La6N4SO (C2/m)

La6N4SO was built from La3N2S (P-3m1) by replacing 50% of the S by Se in an ordered pattern, then replacing Se by O.

Our DFT code relaxed the cell in r2SCAN, with our DFT code's soft PAW datasets, plane waves to 500 eV, Gaussian smearing of 0.1 eV. A copy was also relaxed with the hybrid HSE06 (our DFT code) and PBEsol (our DFT code).

Computing times, on virtual CPUs of a shared AMD EPYC server
Method | k-points | One run
r2SCAN (our DFT code) | 9×6×9 | 2.7 min on 2 CPUs
PBEsol (our DFT code) | 9×6×9 | 96 s on 2 CPUs
r2SCAN (our DFT code, second run) | 9×6×9 | 69 s on 2 CPUs
r2SCAN-L (VASP) | 9×6×9 | not given
HSE06 (our DFT code) | 9×6×9 | 75 s on 16 CPUs
One run is the wall time to compute the 12-atom cell from scratch, at fixed geometry with those k-points, plus any analysis of its bands, orbitals and charges, which differs between methods.

The formation energy's elemental references include the S8 molecule. HSE06 tends to make a metal's bands too wide and its moments too large, so a GGA is often nearer to measurement. The density of states is a broadened average over interpolated bands, and can be 20% or more from the value at the Fermi level itself.

The crystal is monoclinic (C2/m). Its primitive cell in extended XYZ format, in Å:
12
Lattice="-3.7747 0 0 0 6.5652 -0.0242 1.8874 -3.2469 -9.4218" pbc="T T T"
N -1.887 5.436 -1.647
N 0 2.214 -1.571
N 0 -2.178 -7.863
N -1.887 1.165 -7.812
O -1.887 3.3 -4.729
S 0 0.018 -4.717
La 0 6.517 -0.043
La 0 0.084 -9.415
La -1.887 -1.12 -6.564
La 0 2.323 -6.423
La 0 4.278 -3.035
La -1.887 1.155 -2.87

Formation energy (eV/atom): r2SCAN gives −1.945, HSE06 gives −1.796, PBEsol gives −1.794
Volume per atom (Å³): r2SCAN gives 19.48, HSE06 gives 19.29, PBEsol gives 18.87
Density of states within 0.4 eV of E_F (states/eV per atom): r2SCAN gives 0.25, HSE06 gives 0.20, PBEsol gives 0.26
Highest phonon at Γ (cm⁻¹): r2SCAN gives 397, PBEsol gives 395

It has no band gap in r2SCAN, and the states at the Fermi level are mainly La d. It has none in HSE06 either.

At 0 K, r2SCAN finds no imaginary vibration at the zone centre.